Triclinic Al2Ga2Se4TeS from first principles

This crystal was built from Ga2Se2Te (I41md) by making a 2 + 2 superlattice of Te and S (001) planes, then replacing 50% of the Ga by Al in an ordered pattern.

Method
HSE06: hybrid DFT (VASP), gave the structure
G0W0@r2SCAN: many-body GW (VASP), at the HSE06 geometry

Computing times, on virtual CPUs of a shared Intel Xeon server
Method | k-points | One run
HSE06 (VASP) | 2×2×2 | 9.4 min on 16 CPUs
r2SCAN (VASP) | 3×3×2 | 4.2 min on 4 CPUs
MVS (VASP) | 3×3×2 | 8.1 min on 2 CPUs
M06-2X (VASP) | 2×2×1 | 5.7 min on 6 CPUs
G0W0@r2SCAN (VASP) | 2×2×2 | 21 min on 16 CPUs
One run is the wall time to compute the 20-atom cell from scratch, at fixed geometry with those k-points, plus any analysis of its bands, orbitals and charges, which differs between methods. Semilocal runs correct the energies, forces and stresses of HSE06 (VASP) for a coarse k-mesh, and a single run's time leaves them out.

The G0W0@r2SCAN gap is rough, as its basis and k-mesh aren't fully converged. Spin-orbit coupling is left out of the properties listed below, though the crystal holds Te. The formation energy's elemental references include the S8 molecule. The HSE06 k-mesh is coarse, which can put its gap about 0.05 eV off.

Structure
The crystal is triclinic (P1). Its primitive cell in POSCAR format:
Al2Ga2Se4TeS
1.0
-0.0015 -7.1441 0.0151
-7.1497 -0.0015 0.0143
0.0222 0.0235 -11.0996
Al Ga Se S Te
4 4 8 2 2
Direct
0.2665 0.4986 0.4995
0.7785 0.9996 0.0049
0.4988 0.7648 0.7537
0.9994 0.2803 0.2505
0.4987 0.2377 0.752
0.9994 0.7274 0.2503
0.7352 0.4987 0.4982
0.2301 0.9994 0.0042
0.7461 0.9987 0.789
0.2541 0.4997 0.2826
0.4988 0.2497 0.5333
0.0003 0.7455 0.0316
0.2509 0.9991 0.7857
0.7442 0.5001 0.2794
0.4983 0.7469 0.537
0.9999 0.2533 0.0342
0.4984 0.5027 0.8603
0.0026 0.4956 0.6048
0.9963 0.0032 0.3956
0.5034 0.9991 0.1515

Properties
Method | Band gap (eV) | Formation energy (eV/atom) | Volume per atom (Å³)
HSE06 | 2.69 | −0.806 | 28.35
G0W0@r2SCAN | 3.32 | n/a | n/a

M06-2X typically makes a semiconductor's gap 2.3 eV too wide. The hybrid M06-2X in the program VASP disagrees on the band gap, giving 5.19 eV. Local-orbital LDA in the program SIESTA disagrees on the band gap, giving 1.65 eV.

Stability
At 0 K, the machine-learned potential PET-OMat-S+D3(BJ) finds no imaginary vibration at the zone centre.